Relaxed structures: Ti2TaNi2Al5

One point defect at a time was put into Ti2TaNi2Al5: Al vacancy (next to 4 Al, 4 Ni and 4 Ti); Al-on-Ti antisite; Ta-on-Ni antisite. The perfect cell has 40 atoms. Its lattice was held, and the atoms relaxed.

Ti2TaNi2Al5 (P4/mbm), relaxed in PBEsol:
{"group": "P4/mbm", "cell": {"a": 8.624, "c": 3.91}, "sites": [["Al", "2c", 0, 0.5, 0.5], ["Al", "8j", 0.0702, 0.2095, 0.5], ["Ni", "4g", 0.1197, 0.3803, 0], ["Ta", "2a", 0, 0, 0], ["Ti", "4g", 0.1767, 0.6767, 0]]}

Ti2TaNi2Al5 (P4/mbm), relaxed in r2SCAN+rVV10:
{"group": "P4/mbm", "cell": {"a": 8.626, "c": 3.917}, "sites": [["Al", "2c", 0, 0.5, 0.5], ["Al", "8j", 0.0699, 0.2099, 0.5], ["Ni", "4g", 0.1194, 0.3806, 0], ["Ta", "2a", 0, 0, 0], ["Ti", "4g", 0.1768, 0.6768, 0]]}

A neutral Al vacancy (next to 4 Al, 4 Ni and 4 Ti) in Ti2TaNi2Al5 (P4/mbm), 40-atom cell, relaxed in r2SCAN:
{"group": "Cmmm", "cell": {"a": 12.226, "b": 12.226, "c": 7.847}, "sites": [["Al", "2a", 0, 0, 0], ["Al", "2c", 0, 0.5, 0.5], ["Al", "2d", 0, 0, 0.5], ["Al", "8p", 0.1121, 0.1771, 0], ["Al", "8p", 0.1584, 0.3916, 0], ["Al", "8q", 0.1117, 0.1784, 0.5], ["Al", "8q", 0.1789, 0.3887, 0.5], ["Ni", "8n", 0, 0.1174, 0.2495], ["Ni", "8o", 0.1161, 0.5, 0.2515], ["Ta", "8m", 0.25, 0.25, 0.2454], ["Ti", "8n", 0, 0.321, 0.262], ["Ti", "8o", 0.1812, 0, 0.2471]]}

A neutral Al vacancy (next to 4 Al, 4 Ni and 4 Ti) in Ti2TaNi2Al5 (P4/mbm), 40-atom cell, relaxed in PBEsol:
{"group": "Cmmm", "cell": {"a": 12.197, "b": 12.197, "c": 7.82}, "sites": [["Al", "2a", 0, 0, 0], ["Al", "2c", 0, 0.5, 0.5], ["Al", "2d", 0, 0, 0.5], ["Al", "8p", 0.1127, 0.1764, 0], ["Al", "8p", 0.1563, 0.3913, 0], ["Al", "8q", 0.1119, 0.1787, 0.5], ["Al", "8q", 0.1793, 0.3885, 0.5], ["Ni", "8n", 0, 0.1173, 0.2496], ["Ni", "8o", 0.1156, 0.5, 0.2517], ["Ta", "8m", 0.25, 0.25, 0.2447], ["Ti", "8n", 0, 0.3208, 0.2621], ["Ti", "8o", 0.1814, 0, 0.2466]]}

A neutral Al vacancy (next to 4 Al, 4 Ni and 4 Ti) in Ti2TaNi2Al5 (P4/mbm), 40-atom cell, relaxed in r2SCAN+rVV10:
{"group": "Cmmm", "cell": {"a": 12.2, "b": 12.2, "c": 7.835}, "sites": [["Al", "2a", 0, 0, 0], ["Al", "2c", 0, 0.5, 0.5], ["Al", "2d", 0, 0, 0.5], ["Al", "8p", 0.1122, 0.177, 0], ["Al", "8p", 0.158, 0.3916, 0], ["Al", "8q", 0.1118, 0.1784, 0.5], ["Al", "8q", 0.179, 0.3887, 0.5], ["Ni", "8n", 0, 0.1173, 0.2496], ["Ni", "8o", 0.1159, 0.5, 0.2515], ["Ta", "8m", 0.25, 0.25, 0.2454], ["Ti", "8n", 0, 0.3211, 0.2617], ["Ti", "8o", 0.1812, 0, 0.2469]]}

A neutral Al-on-Ti antisite in Ti2TaNi2Al5 (P4/mbm), 40-atom cell, relaxed in r2SCAN:
{"group": "Amm2", "cell": {"a": 7.847, "b": 12.226, "c": 12.226}, "sites": [["Al", "2a", 0, 0, 0.6734], ["Al", "4c", 0.2442, 0, 0.999], ["Al", "4c", 0.2514, 0, 0.5], ["Al", "8f", 0.2452, 0.1793, 0.39], ["Al", "8f", 0.2494, 0.1118, 0.8217], ["Al", "8f", 0.2502, 0.1092, 0.1806], ["Al", "8f", 0.2536, 0.1833, 0.6082], ["Ni", "2a", 0, 0, 0.1233], ["Ni", "2a", 0, 0, 0.866], ["Ni", "2b", 0.5, 0, 0.1164], ["Ni", "2b", 0.5, 0, 0.8784], ["Ni", "4d", 0, 0.1167, 0.5101], ["Ni", "4e", 0.5, 0.1202, 0.5003], ["Ta", "4d", 0, 0.2478, 0.7461], ["Ta", "4e", 0.5, 0.2491, 0.7504], ["Ti", "2a", 0, 0, 0.3256], ["Ti", "2b", 0.5, 0, 0.3229], ["Ti", "2b", 0.5, 0, 0.6766], ["Ti", "4d", 0, 0.1755, 0.0029], ["Ti", "4e", 0.5, 0.1752, 0.9987]]}

A neutral Al-on-Ti antisite in Ti2TaNi2Al5 (P4/mbm), 40-atom cell, relaxed in PBEsol:
{"group": "Amm2", "cell": {"a": 7.82, "b": 12.197, "c": 12.197}, "sites": [["Al", "2a", 0, 0, 0.6736], ["Al", "4c", 0.2436, 0, 0.999], ["Al", "4c", 0.2517, 0, 0.4997], ["Al", "8f", 0.2441, 0.1795, 0.3897], ["Al", "8f", 0.2499, 0.1121, 0.8217], ["Al", "8f", 0.2501, 0.1092, 0.1811], ["Al", "8f", 0.2546, 0.1839, 0.6081], ["Ni", "2a", 0, 0, 0.124], ["Ni", "2a", 0, 0, 0.8658], ["Ni", "2b", 0.5, 0, 0.1163], ["Ni", "2b", 0.5, 0, 0.8786], ["Ni", "4d", 0, 0.1169, 0.5111], ["Ni", "4e", 0.5, 0.1205, 0.4997], ["Ta", "4d", 0, 0.2473, 0.7453], ["Ta", "4e", 0.5, 0.2495, 0.7506], ["Ti", "2a", 0, 0, 0.3264], ["Ti", "2b", 0.5, 0, 0.3228], ["Ti", "2b", 0.5, 0, 0.6765], ["Ti", "4d", 0, 0.1755, 0.0028], ["Ti", "4e", 0.5, 0.175, 0.9984]]}

A neutral Al-on-Ti antisite in Ti2TaNi2Al5 (P4/mbm), 40-atom cell, relaxed in r2SCAN+rVV10:
{"group": "Amm2", "cell": {"a": 7.835, "b": 12.2, "c": 12.2}, "sites": [["Al", "2a", 0, 0, 0.6735], ["Al", "4c", 0.2443, 0, 0.999], ["Al", "4c", 0.2513, 0, 0.5], ["Al", "8f", 0.2453, 0.1793, 0.39], ["Al", "8f", 0.2496, 0.1117, 0.8216], ["Al", "8f", 0.2501, 0.1092, 0.1807], ["Al", "8f", 0.2536, 0.1833, 0.6083], ["Ni", "2a", 0, 0, 0.1232], ["Ni", "2a", 0, 0, 0.8664], ["Ni", "2b", 0.5, 0, 0.1165], ["Ni", "2b", 0.5, 0, 0.8785], ["Ni", "4d", 0, 0.1167, 0.51], ["Ni", "4e", 0.5, 0.1201, 0.5003], ["Ta", "4d", 0, 0.2477, 0.7462], ["Ta", "4e", 0.5, 0.2492, 0.7504], ["Ti", "2a", 0, 0, 0.3255], ["Ti", "2b", 0.5, 0, 0.3229], ["Ti", "2b", 0.5, 0, 0.6767], ["Ti", "4d", 0, 0.1755, 0.0026], ["Ti", "4e", 0.5, 0.1752, 0.9989]]}

A neutral Ta-on-Ni antisite in Ti2TaNi2Al5 (P4/mbm), 40-atom cell, relaxed in r2SCAN:
40
Lattice="0 0 7.8473 8.6448 0 0 0 8.6448 0" pbc="T T T"
Al 6.842 0.624 1.916
Al 8.634 4.312 1.949
Al 8.014 6.833 1.948
Al 4.338 0.014 2.027
Al 0.611 1.81 1.969
Al 4.955 2.531 1.962
Al 2.512 3.695 1.968
Al 6.138 4.94 1.962
Al 3.718 6.124 1.997
Al 1.761 8.047 2.16
Ta 8.565 0.012 3.92
Ni 5.405 1.036 3.92
Ti 2.854 1.624 3.92
Ti 7.105 2.835 3.92
Ni 1.007 3.281 3.92
Ta 4.323 4.35 3.92
Ni 7.612 5.349 3.92
Ti 1.495 5.75 3.92
Ti 5.912 7.123 3.92
Ni 3.338 7.55 3.92
Al 1.761 8.047 5.68
Al 4.338 0.014 5.813
Al 3.718 6.124 5.843
Al 6.842 0.624 5.924
Al 0.611 1.81 5.872
Al 4.955 2.531 5.878
Al 2.512 3.695 5.872
Al 8.634 4.312 5.891
Al 6.138 4.94 5.878
Al 8.014 6.833 5.892
Ni 5.341 1.024 7.844
Ti 2.919 1.645 7.844
Ti 7.108 2.821 7.844
Ni 1.012 3.226 7.844
Ta 4.318 4.366 7.844
Ni 7.571 5.365 7.844
Ti 1.527 5.669 7.844
Ti 5.831 7.142 7.844
Ta 3.055 7.683 7.844
Ta 0.099 8.623 7.844

A neutral Ta-on-Ni antisite in Ti2TaNi2Al5 (P4/mbm), 40-atom cell, relaxed in PBEsol:
40
Lattice="0 0 7.8199 8.6245 0 0 0 8.6245 0" pbc="T T T"
Al 6.827 0.626 1.875
Al 8.612 4.297 1.938
Al 7.998 6.82 1.944
Al 4.324 0.018 2.014
Al 0.624 1.793 1.964
Al 4.948 2.531 1.965
Al 2.509 3.692 1.967
Al 6.121 4.934 1.951
Al 3.701 6.112 1.964
Al 1.752 8.018 2.224
Ta 8.486 0.031 3.906
Ni 5.42 1.013 3.906
Ti 2.873 1.628 3.906
Ti 7.083 2.823 3.906
Ni 0.992 3.264 3.906
Ta 4.317 4.356 3.906
Ni 7.592 5.331 3.906
Ti 1.515 5.711 3.906
Ti 5.897 7.097 3.906
Ni 3.391 7.5 3.906
Al 1.752 8.018 5.589
Al 4.324 0.018 5.799
Al 0.624 1.793 5.849
Al 4.948 2.531 5.847
Al 2.509 3.692 5.846
Al 3.701 6.112 5.849
Al 6.827 0.626 5.938
Al 8.612 4.297 5.875
Al 6.121 4.934 5.862
Al 7.998 6.82 5.868
Ni 5.317 1.034 7.816
Ti 2.932 1.668 7.816
Ti 7.075 2.836 7.816
Ni 1.007 3.202 7.816
Ta 4.313 4.352 7.816
Ni 7.553 5.374 7.816
Ti 1.534 5.641 7.816
Ti 5.768 7.115 7.816
Ta 2.966 7.711 7.816
Ta 0.154 8.58 7.816

A neutral Ta-on-Ni antisite in Ti2TaNi2Al5 (P4/mbm), 40-atom cell, relaxed in r2SCAN+rVV10:
40
Lattice="0 0 7.8347 8.6264 0 0 0 8.6264 0" pbc="T T T"
Al 6.827 0.623 1.912
Al 8.616 4.303 1.947
Al 7.997 6.818 1.946
Al 4.329 0.015 2.023
Al 0.611 1.806 1.965
Al 4.944 2.526 1.959
Al 2.507 3.689 1.966
Al 6.125 4.93 1.958
Al 3.711 6.111 1.994
Al 1.757 8.029 2.158
Ta 8.545 0.014 3.914
Ni 5.395 1.033 3.914
Ti 2.847 1.617 3.914
Ti 7.09 2.827 3.914
Ni 1.003 3.272 3.914
Ta 4.316 4.341 3.914
Ni 7.595 5.337 3.914
Ti 1.494 5.738 3.914
Ti 5.898 7.107 3.914
Ni 3.333 7.535 3.914
Al 1.757 8.029 5.67
Al 4.329 0.015 5.805
Al 3.711 6.111 5.834
Al 6.827 0.623 5.916
Al 0.611 1.806 5.863
Al 4.944 2.526 5.868
Al 2.507 3.689 5.861
Al 8.616 4.303 5.88
Al 6.125 4.93 5.87
Al 7.997 6.818 5.882
Ni 5.329 1.024 7.831
Ti 2.91 1.642 7.831
Ti 7.093 2.814 7.831
Ni 1.01 3.22 7.831
Ta 4.309 4.357 7.831
Ni 7.556 5.354 7.831
Ti 1.521 5.659 7.831
Ti 5.82 7.127 7.831
Ta 3.047 7.667 7.831
Ta 0.099 8.605 7.831
